Relaxed structures: BaIrRh2In4

Biaxial strain was applied to BaIrRh2In4 in the (11-20) plane. Positive strain is tensile. Indices refer to the conventional cell of the ordered crystal (R-3m). The atoms and the rest of the lattice relaxed, so that the only stress is the imposed one.

BaIrRh2In4 (R-3m), relaxed in PBEsol:
{"group": "R-3m", "cell": {"a": 4.485, "c": 30.313}, "sites": [["Ba", "3a", 0, 0, 0], ["In", "6c", 0, 0, 0.1339], ["In", "6c", 0, 0, 0.4088], ["Ir", "3b", 0, 0, 0.5], ["Rh", "6c", 0, 0, 0.2255]]}

BaIrRh2In4 (R-3m), relaxed in HSE06:
{"group": "R-3m", "cell": {"a": 4.5, "c": 30.907}, "sites": [["Ba", "3a", 0, 0, 0], ["In", "6c", 0, 0, 0.135], ["In", "6c", 0, 0, 0.4107], ["Ir", "3b", 0, 0, 0.5], ["Rh", "6c", 0, 0, 0.2251]]}

BaIrRh2In4 (R-3m), +1.5% biaxial strain in the (11-20) plane, relaxed in r2SCAN:
{"group": "C2/m", "cell": {"a": 7.927, "b": 4.468, "c": 10.766, "beta": 104.21}, "sites": [["Ba", "2a", 0, 0, 0], ["In", "4i", 0.0883, 0.5, 0.7668], ["In", "4i", 0.1353, 0, 0.4051], ["Ir", "2d", 0, 0.5, 0.5], ["Rh", "4i", 0.2237, 0, 0.6729]]}

BaIrRh2In4 (R-3m), +1.5% biaxial strain in the (11-20) plane, relaxed in PBEsol:
{"group": "C2/m", "cell": {"a": 7.885, "b": 4.444, "c": 10.587, "beta": 104.38}, "sites": [["Ba", "2a", 0, 0, 0], ["In", "4i", 0.0895, 0.5, 0.7707], ["In", "4i", 0.1347, 0, 0.4031], ["Ir", "2d", 0, 0.5, 0.5], ["Rh", "4i", 0.2238, 0, 0.674]]}

BaIrRh2In4 (R-3m), +1.5% biaxial strain in the (11-20) plane, relaxed in HSE06:
{"group": "C2/m", "cell": {"a": 7.912, "b": 4.458, "c": 10.784, "beta": 104.16}, "sites": [["Ba", "2a", 0, 0, 0], ["In", "4i", 0.0881, 0.5, 0.7653], ["In", "4i", 0.1355, 0, 0.4061], ["Ir", "2d", 0, 0.5, 0.5], ["Rh", "4i", 0.2239, 0, 0.6725]]}

BaIrRh2In4 (R-3m), +3% biaxial strain in the (11-20) plane, relaxed in r2SCAN:
{"group": "C2/m", "cell": {"a": 8.044, "b": 4.427, "c": 10.926, "beta": 104.21}, "sites": [["Ba", "2a", 0, 0, 0], ["In", "4i", 0.0866, 0.5, 0.7642], ["In", "4i", 0.1361, 0, 0.4063], ["Ir", "2d", 0, 0.5, 0.5], ["Rh", "4i", 0.2218, 0, 0.6701]]}

BaIrRh2In4 (R-3m), +3% biaxial strain in the (11-20) plane, relaxed in PBEsol:
{"group": "C2/m", "cell": {"a": 8.002, "b": 4.403, "c": 10.743, "beta": 104.38}, "sites": [["Ba", "2a", 0, 0, 0], ["In", "4i", 0.0876, 0.5, 0.768], ["In", "4i", 0.1356, 0, 0.4043], ["Ir", "2d", 0, 0.5, 0.5], ["Rh", "4i", 0.2216, 0, 0.6713]]}

BaIrRh2In4 (R-3m), +3% biaxial strain in the (11-20) plane, relaxed in HSE06:
{"group": "C2/m", "cell": {"a": 8.029, "b": 4.42, "c": 10.943, "beta": 104.16}, "sites": [["Ba", "2a", 0, 0, 0], ["In", "4i", 0.0867, 0.5, 0.7626], ["In", "4i", 0.1362, 0, 0.4073], ["Ir", "2d", 0, 0.5, 0.5], ["Rh", "4i", 0.2224, 0, 0.6697]]}

BaIrRh2In4 (R-3m), +4.5% biaxial strain in the (11-20) plane, relaxed in r2SCAN:
{"group": "C2/m", "cell": {"a": 8.161, "b": 4.384, "c": 11.085, "beta": 104.21}, "sites": [["Ba", "2a", 0, 0, 0], ["In", "4i", 0.0849, 0.5, 0.7618], ["In", "4i", 0.137, 0, 0.4074], ["Ir", "2d", 0, 0.5, 0.5], ["Rh", "4i", 0.2193, 0, 0.6674]]}

BaIrRh2In4 (R-3m), +4.5% biaxial strain in the (11-20) plane, relaxed in PBEsol:
{"group": "C2/m", "cell": {"a": 8.118, "b": 4.359, "c": 10.9, "beta": 104.38}, "sites": [["Ba", "2a", 0, 0, 0], ["In", "4i", 0.0856, 0.5, 0.7654], ["In", "4i", 0.1366, 0, 0.4055], ["Ir", "2d", 0, 0.5, 0.5], ["Rh", "4i", 0.2188, 0, 0.6686]]}

BaIrRh2In4 (R-3m), +4.5% biaxial strain in the (11-20) plane, relaxed in HSE06:
{"group": "C2/m", "cell": {"a": 8.145, "b": 4.384, "c": 11.103, "beta": 104.16}, "sites": [["Ba", "2a", 0, 0, 0], ["In", "4i", 0.0852, 0.5, 0.7597], ["In", "4i", 0.1369, 0, 0.4086], ["Ir", "2d", 0, 0.5, 0.5], ["Rh", "4i", 0.2205, 0, 0.6668]]}

BaIrRh2In4 (R-3m), +4.5% biaxial strain in the (11-20) plane, other dimensions held, relaxed in r2SCAN:
{"group": "C2/m", "cell": {"a": 8.161, "b": 4.509, "c": 11.085, "beta": 104.21}, "sites": [["Ba", "2a", 0, 0, 0], ["In", "4i", 0.0859, 0.5, 0.7593], ["In", "4i", 0.1363, 0, 0.4077], ["Ir", "2d", 0, 0.5, 0.5], ["Rh", "4i", 0.2202, 0, 0.665]]}

BaIrRh2In4 (R-3m), +4.5% biaxial strain in the (11-20) plane, other dimensions held, relaxed in PBEsol:
{"group": "C2/m", "cell": {"a": 8.118, "b": 4.485, "c": 10.9, "beta": 104.38}, "sites": [["Ba", "2a", 0, 0, 0], ["In", "4i", 0.0867, 0.5, 0.7629], ["In", "4i", 0.1358, 0, 0.4057], ["Ir", "2d", 0, 0.5, 0.5], ["Rh", "4i", 0.22, 0, 0.6663]]}

BaIrRh2In4 (R-3m), +4.5% biaxial strain in the (11-20) plane, other dimensions held, relaxed in HSE06:
{"group": "C2/m", "cell": {"a": 8.145, "b": 4.5, "c": 11.103, "beta": 104.16}, "sites": [["Ba", "2a", 0, 0, 0], ["In", "4i", 0.0859, 0.5, 0.7577], ["In", "4i", 0.1364, 0, 0.4088], ["Ir", "2d", 0, 0.5, 0.5], ["Rh", "4i", 0.2208, 0, 0.6645]]}
